Relaxed structures: TiGeSi

The amount of Zr in TiGeSi was varied, by putting it in place of one Ti atom in cells of 36, 24 and 12 atoms. In each cell the atoms and the lattice relaxed.

TiGeSi (Fdd2), relaxed in r2SCAN+D3(BJ):
{"group": "Fdd2", "cell": {"a": 4.87, "b": 8.6, "c": 8.359}, "sites": [["Ge", "8a", 0, 0, 0.0857], ["Si", "8a", 0, 0, 0.4156], ["Ti", "8a", 0, 0, 0.7487]]}

Zr substituting for Ti in TiGeSi (Fdd2), 8.33% Zr, relaxed in r2SCAN:
36
Lattice="0 0 -8.4685 -7.397 -0.0012 4.2342 0.0014 8.681 0" pbc="T T T"
Ge -0.003 8.675 -7.743
Si -1.234 2.157 -7.066
Ti 0 4.324 -6.362
Ti -2.465 8.679 -6.36
Ge -3.698 2.17 -5.63
Ge -1.201 6.508 -5.641
Si -4.964 0.056 -4.976
Si -2.433 4.283 -4.976
Ti -6.184 2.17 -4.245
Ti -1.212 2.169 -4.245
Zr -3.697 6.51 -4.246
Ge -2.437 0.053 -3.484
Ge -4.959 4.286 -3.484
Si -3.698 2.17 -2.825
Si -6.193 6.506 -2.815
Si -1.201 6.514 -2.815
Ti -2.465 4.341 -2.132
Ti -4.93 8.679 -2.132
Ge -6.162 2.157 -1.387
Ge -1.234 2.182 -1.387
Ge -3.697 6.51 -1.348
Si -2.461 0.003 -0.71
Si -4.935 4.336 -0.71
Si -0.006 4.348 -0.715
Si -7.389 8.672 -0.715
Ti -3.698 2.17 -0.01
Ti -6.156 6.509 -0.01
Ti -1.239 6.511 -0.01
Ge -4.937 0.004 0.724
Ge -7.392 4.345 0.726
Ge -2.459 4.336 0.724
Si -3.697 6.51 1.343
Si -6.162 2.182 1.402
Ti -7.396 0.015 2.107
Ti -4.93 4.341 2.109
Ge -6.194 6.512 2.827

Zr substituting for Ti in TiGeSi (Fdd2), 8.33% Zr, relaxed in PBEsol:
36
Lattice="0 0 -8.3918 -7.3501 -0.0011 4.1959 0.0013 8.6563 0" pbc="T T T"
Ge -0.002 8.65 -7.68
Si -1.226 2.152 -6.994
Ti 0 4.312 -6.304
Ti -2.449 8.654 -6.303
Ge -3.675 2.164 -5.586
Ge -1.197 6.488 -5.597
Si -4.931 0.054 -4.92
Si -2.419 4.273 -4.92
Ti -6.144 2.164 -4.206
Ti -1.205 2.163 -4.206
Zr -3.674 6.492 -4.208
Ge -2.423 0.052 -3.462
Ge -4.926 4.275 -3.462
Si -3.675 2.164 -2.792
Si -6.15 6.486 -2.783
Si -1.198 6.498 -2.783
Ti -2.449 4.329 -2.113
Ti -4.899 8.654 -2.113
Ge -6.124 2.152 -1.383
Ge -1.226 2.175 -1.383
Ge -3.674 6.492 -1.346
Si -2.445 0.003 -0.695
Si -4.904 4.324 -0.695
Si -0.004 4.336 -0.701
Si -7.344 8.648 -0.701
Ti -3.675 2.164 -0.01
Ti -6.118 6.491 -0.011
Ti -1.23 6.492 -0.011
Ge -4.906 0.003 0.708
Ge -7.346 4.334 0.712
Ge -2.444 4.324 0.708
Si -3.674 6.492 1.342
Si -6.123 2.175 1.398
Ti -7.349 0.015 2.087
Ti -4.899 4.329 2.089
Ge -6.151 6.495 2.794

Zr substituting for Ti in TiGeSi (Fdd2), 8.33% Zr, relaxed in r2SCAN+D3(BJ):
36
Lattice="0 0 -8.3972 -7.3463 -0.0012 4.1986 0.0014 8.6398 0" pbc="T T T"
Ge -0.003 8.634 -7.678
Si -1.226 2.147 -7.006
Ti 0 4.303 -6.308
Ti -2.448 8.638 -6.306
Ge -3.673 2.159 -5.583
Ge -1.192 6.477 -5.595
Si -4.93 0.055 -4.933
Si -2.416 4.263 -4.933
Ti -6.141 2.16 -4.209
Ti -1.204 2.159 -4.209
Zr -3.672 6.479 -4.21
Ge -2.42 0.053 -3.455
Ge -4.925 4.266 -3.455
Si -3.673 2.159 -2.801
Si -6.152 6.475 -2.79
Si -1.192 6.484 -2.79
Ti -2.448 4.321 -2.115
Ti -4.896 8.638 -2.115
Ge -6.12 2.147 -1.376
Ge -1.226 2.172 -1.376
Ge -3.672 6.479 -1.338
Si -2.444 0.003 -0.703
Si -4.902 4.316 -0.703
Si -0.006 4.327 -0.709
Si -7.338 8.631 -0.709
Ti -3.673 2.159 -0.01
Ti -6.114 6.479 -0.01
Ti -1.23 6.48 -0.01
Ge -4.903 0.004 0.716
Ge -7.341 4.325 0.719
Ge -2.442 4.315 0.717
Si -3.672 6.479 1.332
Si -6.119 2.172 1.392
Ti -7.345 0.016 2.089
Ti -4.896 4.321 2.091
Ge -6.152 6.482 2.802

Zr substituting for Ti in TiGeSi (Fdd2), 12.5% Zr, relaxed in r2SCAN:
24
Lattice="4.945 -4.3468 4.2453 -4.9469 -4.3489 4.2453 -4.9469 -4.3489 -4.2453" pbc="T T T"
Ge -4.947 -4.353 -3.524
Ge -6.184 -6.523 -1.394
Si -4.911 -4.403 -0.746
Ti -3.695 -6.524 -0.011
Ti -1.237 -2.174 -0.009
Ge -2.474 -4.344 0.721
Ge -4.916 -8.647 0.754
Si -1.238 -6.522 1.348
Si -6.184 -6.523 1.409
Si 1.2 -2.183 1.427
Ti -7.418 -8.706 2.1
Ti -2.47 -8.687 2.123
Ti -0.006 -4.357 2.123
Ge -3.747 -6.514 2.834
Ge 1.271 -6.53 2.834
Ge -6.185 -10.871 2.893
Si -4.951 -8.693 3.538
Si 2.475 -4.351 3.538
Si -2.51 -4.295 3.5
Ti -3.728 -10.869 4.234
Zr -1.238 -6.522 4.234
Ge -2.507 -8.746 4.999
Si 1.271 -6.512 5.672
Ti -0.005 -8.688 6.345

Zr substituting for Ti in TiGeSi (Fdd2), 12.5% Zr, relaxed in PBEsol:
24
Lattice="4.9111 -4.3355 4.206 -4.913 -4.3377 4.206 -4.913 -4.3377 -4.206" pbc="T T T"
Ge -4.912 -4.342 -3.499
Ge -6.142 -6.506 -1.387
Si -4.88 -4.389 -0.729
Ti -3.671 -6.506 -0.011
Ti -1.229 -2.169 -0.009
Ge -4.884 -8.626 0.738
Ge -2.458 -4.333 0.707
Si -1.229 -6.505 1.347
Si -6.142 -6.506 1.402
Si 1.196 -2.178 1.42
Ti -7.367 -8.683 2.081
Ti -2.453 -8.665 2.102
Ti -0.006 -4.345 2.102
Ge -3.718 -6.497 2.801
Ge 1.259 -6.513 2.801
Ge -6.143 -10.843 2.857
Si -4.916 -8.671 3.513
Si -2.49 -4.286 3.477
Si 2.457 -4.34 3.513
Ti -3.701 -10.842 4.195
Zr -1.229 -6.505 4.195
Ge -2.488 -8.722 4.944
Si 1.258 -6.494 5.625
Ti -0.005 -8.665 6.287

Zr substituting for Ti in TiGeSi (Fdd2), 12.5% Zr, relaxed in r2SCAN+D3(BJ):
24
Lattice="4.9092 -4.3283 4.2089 -4.9112 -4.3305 4.2089 -4.9112 -4.3305 -4.2089" pbc="T T T"
Ge -4.911 -4.334 -3.494
Ge -6.139 -6.496 -1.381
Si -4.876 -4.384 -0.74
Ti -3.669 -6.496 -0.011
Ti -1.228 -2.165 -0.008
Ge -4.88 -8.611 0.748
Ge -2.456 -4.326 0.715
Si -1.229 -6.494 1.336
Si -6.139 -6.496 1.396
Si 1.19 -2.174 1.414
Ti -7.364 -8.669 2.082
Ti -2.452 -8.65 2.105
Ti -0.006 -4.338 2.105
Ge -3.721 -6.487 2.81
Ge 1.263 -6.502 2.81
Ge -6.14 -10.825 2.868
Si -4.915 -8.656 3.508
Si -2.491 -4.277 3.469
Si 2.457 -4.332 3.508
Ti -3.7 -10.823 4.198
Zr -1.229 -6.494 4.198
Ge -2.489 -8.709 4.957
Si 1.263 -6.484 5.623
Ti -0.005 -8.651 6.291

Zr substituting for Ti in TiGeSi (Fdd2), 25% Zr, relaxed in r2SCAN:
12
Lattice="4.9854 0.0024 0 0.0022 4.3738 -4.2745 0.0022 4.3738 4.2745" pbc="T T T"
Ge 0.035 4.419 -3.525
Ti 2.503 4.376 -2.149
Ge 3.74 2.189 -1.362
Ge 1.25 6.561 -1.448
Si 0.035 4.324 -0.738
Ti 1.247 2.188 -0.01
Zr 3.742 6.563 -0.009
Ge 2.462 4.33 0.75
Si 3.74 2.189 1.362
Si 1.25 6.561 1.47
Ti 4.98 4.375 2.125
Si 2.462 4.424 3.536

Zr substituting for Ti in TiGeSi (Fdd2), 25% Zr, relaxed in PBEsol:
12
Lattice="4.9506 0.0024 0 0.0021 4.3619 -4.2325 0.0021 4.3619 4.2325" pbc="T T T"
Ge 0.034 4.406 -3.5
Ti 2.485 4.364 -2.129
Ge 3.714 2.183 -1.358
Ge 1.241 6.543 -1.438
Si 0.034 4.314 -0.721
Ti 1.239 2.182 -0.011
Zr 3.716 6.545 -0.009
Ge 2.446 4.319 0.732
Si 3.714 2.183 1.36
Si 1.241 6.543 1.457
Ti 4.945 4.364 2.104
Si 2.446 4.411 3.512

Zr substituting for Ti in TiGeSi (Fdd2), 25% Zr, relaxed in r2SCAN+D3(BJ):
12
Lattice="4.9506 0.0026 0 0.0023 4.355 -4.2404 0.0023 4.355 4.2404" pbc="T T T"
Ge 0.035 4.4 -3.497
Ti 2.486 4.357 -2.132
Ge 3.714 2.179 -1.351
Ge 1.241 6.533 -1.438
Si 0.035 4.306 -0.732
Ti 1.239 2.178 -0.01
Zr 3.716 6.534 -0.009
Ge 2.445 4.312 0.743
Si 3.714 2.179 1.351
Si 1.241 6.533 1.459
Ti 4.945 4.357 2.108
Si 2.445 4.405 3.508
